Relaxed structures: Ga2NAs

In Ga2NAs, one N atom in 8 (site 2 of 2) was replaced by C, O or S. All runs used one cell of 32 atoms, in which the atoms and the lattice relaxed.

C substituting for N (site 2 of 2) in Ga2NAs (P3m1), 1 in 8, relaxed in PBEsol:
{"group": "P3m1", "cell": {"a": 7.109, "c": 12.031}, "sites": [["As", "1a", 0, 0, 0.6608], ["As", "1c", "2/3", "1/3", 0.9565], ["As", "3d", 0.1663, 0.3326, 0.9519], ["As", "3d", 0.5013, 0.0026, 0.6615], ["C", "1a", 0, 0, 0.211], ["Ga", "1a", 0, 0, 0.0483], ["Ga", "1a", 0, 0, 0.4527], ["Ga", "1c", "2/3", "1/3", 0.2519], ["Ga", "1c", "2/3", "1/3", 0.7565], ["Ga", "3d", 0.0022, 0.5011, 0.4548], ["Ga", "3d", 0.003, 0.5015, 0.0493], ["Ga", "3d", 0.1631, 0.3261, 0.2527], ["Ga", "3d", 0.1673, 0.3346, 0.7526], ["N", "1c", "2/3", "1/3", 0.4142], ["N", "3d", 0.0007, 0.5004, 0.2102], ["N", "3d", 0.1688, 0.3375, 0.4164]]}

O substituting for N (site 2 of 2) in Ga2NAs (P3m1), 1 in 8, relaxed in PBEsol:
32
Lattice="7.3509 0.0689 -0.0283 -3.6157 6.2626 0 -0.0459 -0.0265 11.7694" pbc="T T T"
Ga 1.963 1.146 0.484
Ga 5.505 1.077 0.481
Ga -0.004 4.185 0.539
Ga 3.674 4.248 0.481
N 5.448 1.034 2.438
O 2.236 1.303 2.378
N 3.609 4.219 2.438
N 0.035 4.208 2.489
Ga 5.52 3.199 2.942
Ga 3.733 0.032 2.956
Ga 1.883 3.236 2.956
Ga 3.296 6.091 3.015
N 3.616 0.036 4.885
N 1.829 3.133 4.885
N 5.491 3.183 4.884
N 3.67 6.306 4.869
Ga 1.818 1.062 5.341
Ga 5.476 1.131 5.41
Ga 0.006 4.191 5.357
Ga 3.707 4.195 5.41
As 1.78 1.04 7.803
As -0.068 4.148 7.812
As 5.476 1.055 7.858
As 3.641 4.234 7.858
Ga 1.799 3.154 8.79
Ga 5.471 3.171 8.841
Ga 0.004 6.262 8.79
Ga -0.005 0.01 8.911
As 1.796 3.205 11.207
As 0.047 6.235 11.207
As 5.475 3.174 11.269
As 0.036 0.033 11.354

S substituting for N (site 2 of 2) in Ga2NAs (P3m1), 1 in 8, relaxed in PBEsol:
{"group": "P3m1", "cell": {"a": 7.346, "c": 11.917}, "sites": [["As", "1a", 0, 0, 0.6665], ["As", "1c", "2/3", "1/3", 0.9654], ["As", "3d", 0.1736, 0.3472, 0.9492], ["As", "3d", 0.5035, 0.007, 0.6668], ["Ga", "1a", 0, 0, 0.0061], ["Ga", "1a", 0, 0, 0.4581], ["Ga", "1c", "2/3", "1/3", 0.2536], ["Ga", "1c", "2/3", "1/3", 0.7592], ["Ga", "3d", 0.0032, 0.5016, 0.0455], ["Ga", "3d", 0.1687, 0.3373, 0.7458], ["Ga", "3d", 0.1889, 0.3778, 0.2588], ["Ga", "3d", 0.5008, 0.0017, 0.4619], ["N", "1c", "2/3", "1/3", 0.4169], ["N", "3d", 0.0171, 0.5086, 0.2096], ["N", "3d", 0.1698, 0.3396, 0.4197], ["S", "1a", 0, 0, 0.2024]]}
